Relaxed structures: Ti3Mo2Al

In Ti3Mo2Al, every Al atom was replaced by Ni, Cu or Zn. Each began in the structure of Ti3Mo2Al, and the atoms and the lattice relaxed within its symmetry.

Ti3Mo2Al (P4/mmm), relaxed in TPSS (VASP):
{"group": "P4/mmm", "cell": {"a": 3.218, "c": 9.17}, "sites": [["Al", "1d", 0.5, 0.5, 0.5], ["Mo", "2h", 0.5, 0.5, 0.1722], ["Ti", "1a", 0, 0, 0], ["Ti", "2g", 0, 0, 0.3233]]}

Ti3Mo2Al (P4/mmm), relaxed in OFR2 (VASP):
{"group": "P4/mmm", "cell": {"a": 3.214, "c": 9.171}, "sites": [["Al", "1d", 0.5, 0.5, 0.5], ["Mo", "2h", 0.5, 0.5, 0.1725], ["Ti", "1a", 0, 0, 0], ["Ti", "2g", 0, 0, 0.322]]}

Ti3Mo2Ni (P4/mmm), relaxed in LDA (VASP):
{"group": "P4/mmm", "cell": {"a": 3.076, "c": 9.014}, "sites": [["Mo", "2h", 0.5, 0.5, 0.1742], ["Ni", "1d", 0.5, 0.5, 0.5], ["Ti", "1a", 0, 0, 0], ["Ti", "2g", 0, 0, 0.3395]]}

Ti3Mo2Ni (P4/mmm), relaxed in TPSS (VASP):
{"group": "P4/mmm", "cell": {"a": 3.12, "c": 9.153}, "sites": [["Mo", "2h", 0.5, 0.5, 0.1739], ["Ni", "1d", 0.5, 0.5, 0.5], ["Ti", "1a", 0, 0, 0], ["Ti", "2g", 0, 0, 0.3395]]}

Ti3Mo2Cu (P4/mmm), relaxed in TPSS (VASP):
{"group": "P4/mmm", "cell": {"a": 3.168, "c": 9.071}, "sites": [["Cu", "1d", 0.5, 0.5, 0.5], ["Mo", "2h", 0.5, 0.5, 0.1745], ["Ti", "1a", 0, 0, 0], ["Ti", "2g", 0, 0, 0.3322]]}

Ti3Mo2Cu (P4/mmm), relaxed in OFR2 (VASP):
{"group": "P4/mmm", "cell": {"a": 3.162, "c": 9.076}, "sites": [["Cu", "1d", 0.5, 0.5, 0.5], ["Mo", "2h", 0.5, 0.5, 0.1747], ["Ti", "1a", 0, 0, 0], ["Ti", "2g", 0, 0, 0.3315]]}

Ti3Mo2Zn (P4/mmm), relaxed in LDA (VASP):
{"group": "P4/mmm", "cell": {"a": 3.154, "c": 8.983}, "sites": [["Mo", "2h", 0.5, 0.5, 0.1731], ["Ti", "1a", 0, 0, 0], ["Ti", "2g", 0, 0, 0.3261], ["Zn", "1d", 0.5, 0.5, 0.5]]}

Ti3Mo2Zn (P4/mmm), relaxed in TPSS (VASP):
{"group": "P4/mmm", "cell": {"a": 3.197, "c": 9.124}, "sites": [["Mo", "2h", 0.5, 0.5, 0.1723], ["Ti", "1a", 0, 0, 0], ["Ti", "2g", 0, 0, 0.3264], ["Zn", "1d", 0.5, 0.5, 0.5]]}

Ti3Mo2Zn (P4/mmm), relaxed in HSE06 (our DFT code):
{"group": "P4/mmm", "cell": {"a": 3.214, "c": 9.182}, "sites": [["Mo", "2h", 0.5, 0.5, 0.1726], ["Ti", "1a", 0, 0, 0], ["Ti", "2g", 0, 0, 0.318], ["Zn", "1d", 0.5, 0.5, 0.5]]}

Ti3Mo2Ni (P4/mmm), held on the lattice of Ti3Mo2Al, relaxed in r2SCAN (our DFT code):
{"group": "P4/mmm", "cell": {"a": 3.228, "c": 9.211}, "sites": [["Mo", "2h", 0.5, 0.5, 0.1737], ["Ni", "1d", 0.5, 0.5, 0.5], ["Ti", "1a", 0, 0, 0], ["Ti", "2g", 0, 0, 0.3362]]}

Ti3Mo2Ni (P4/mmm), held on the lattice of Ti3Mo2Al, relaxed in PBEsol (our DFT code):
{"group": "P4/mmm", "cell": {"a": 3.202, "c": 9.139}, "sites": [["Mo", "2h", 0.5, 0.5, 0.1736], ["Ni", "1d", 0.5, 0.5, 0.5], ["Ti", "1a", 0, 0, 0], ["Ti", "2g", 0, 0, 0.3365]]}

Ti3Mo2Ni (P4/mmm), held on the lattice of Ti3Mo2Al, relaxed in LDA (VASP):
{"group": "P4/mmm", "cell": {"a": 3.175, "c": 9.055}, "sites": [["Mo", "2h", 0.5, 0.5, 0.1742], ["Ni", "1d", 0.5, 0.5, 0.5], ["Ti", "1a", 0, 0, 0], ["Ti", "2g", 0, 0, 0.3372]]}

Ti3Mo2Ni (P4/mmm), held on the lattice of Ti3Mo2Al, relaxed in TPSS (VASP):
{"group": "P4/mmm", "cell": {"a": 3.218, "c": 9.17}, "sites": [["Mo", "2h", 0.5, 0.5, 0.1736], ["Ni", "1d", 0.5, 0.5, 0.5], ["Ti", "1a", 0, 0, 0], ["Ti", "2g", 0, 0, 0.3371]]}

Ti3Mo2Ni (P4/mmm), held on the lattice of Ti3Mo2Al, relaxed in HSE06 (our DFT code):
{"group": "P4/mmm", "cell": {"a": 3.226, "c": 9.18}, "sites": [["Mo", "2h", 0.5, 0.5, 0.1734], ["Ni", "1d", 0.5, 0.5, 0.5], ["Ti", "1a", 0, 0, 0], ["Ti", "2g", 0, 0, 0.3317]]}
